Crystal record: Pb2P2O7 (P21/c)

Pb2P2O7 was derived from Sn2P2O7 (P21/c) by replacing Sn by Pb.

Method
VASP relaxed the cell in PBEsol, with PBE PAW potentials (O, P, Pb_d), a 520 eV cutoff, Gaussian smearing of 0.02 eV. That geometry also served for the hybrid HSE06@PBE (GPAW).

Computing times, on virtual CPUs of a shared server
Method | k-points | One run
PBEsol (VASP) | 5×2×3 | not given
r2SCAN (VASP) | 5×2×3 | not given
HSE06@PBE (GPAW) | 3×1×2 | 2.6 min on 6 CPUs
One run is the wall time to compute the 22-atom cell from scratch, at fixed geometry with those k-points, plus any analysis of its bands, orbitals and charges, which differs between methods.

A machine-learned potential finds that this structure, once disturbed, distorts and gains at least 14 meV per atom. The HSE06@PBE k-mesh misses a band edge, which was reached by a step of 0.14 eV along the PBEsol bands. Spin-orbit coupling is left out of the properties listed below, though the crystal holds Pb. The formation energy's elemental references include orthorhombic P.

Properties
Band gap (eV): PBEsol gives 3.77, HSE06@PBE gives 5.05
Formation energy (eV/atom): PBEsol gives −2.002
Volume per atom (Å³): PBEsol gives 15.54

In PBEsol the gap is indirect; the valence edge is mainly O p and Pb s. Local-orbital PBE in the program CP2K disagrees on the volume per atom, giving 16.97 Å³. The machine-learned potential SevenNet-0 disagrees on the volume per atom, giving 16.78 Å³.

Stability
At 0 K, the machine-learned potential SevenNet-0 finds it unstable, with imaginary vibration at the zone centre (down to 85i cm⁻¹).

Structure
The crystal is monoclinic (P21/c). Its primitive cell in extended XYZ format, in Å:
22
Lattice="5.12 0 0.0715 0 10.1616 0 -2.8922 0 6.5286" pbc="T T T"
O 0.276 8.586 6.34
O 1.722 6.657 3.076
O 2.198 5.491 5.326
O -1.425 7.271 4.51
O 1.952 1.576 0.26
O 3.653 2.89 2.09
O 2.207 2.191 5.354
O 0.03 4.671 1.274
O 0 0 0
O 0.506 3.505 3.524
O -1.416 0.41 4.538
O -1.446 5.081 3.264
O 0.021 7.971 1.246
O 3.644 9.752 2.062
P -0.53 4.001 2.532
P 2.758 6.161 4.069
P 4.204 9.081 0.804
P -1.976 1.08 5.796
Pb 0.707 3.722 5.961
Pb 0.075 8.803 3.904
Pb 1.521 6.44 0.64
Pb 2.153 1.359 2.696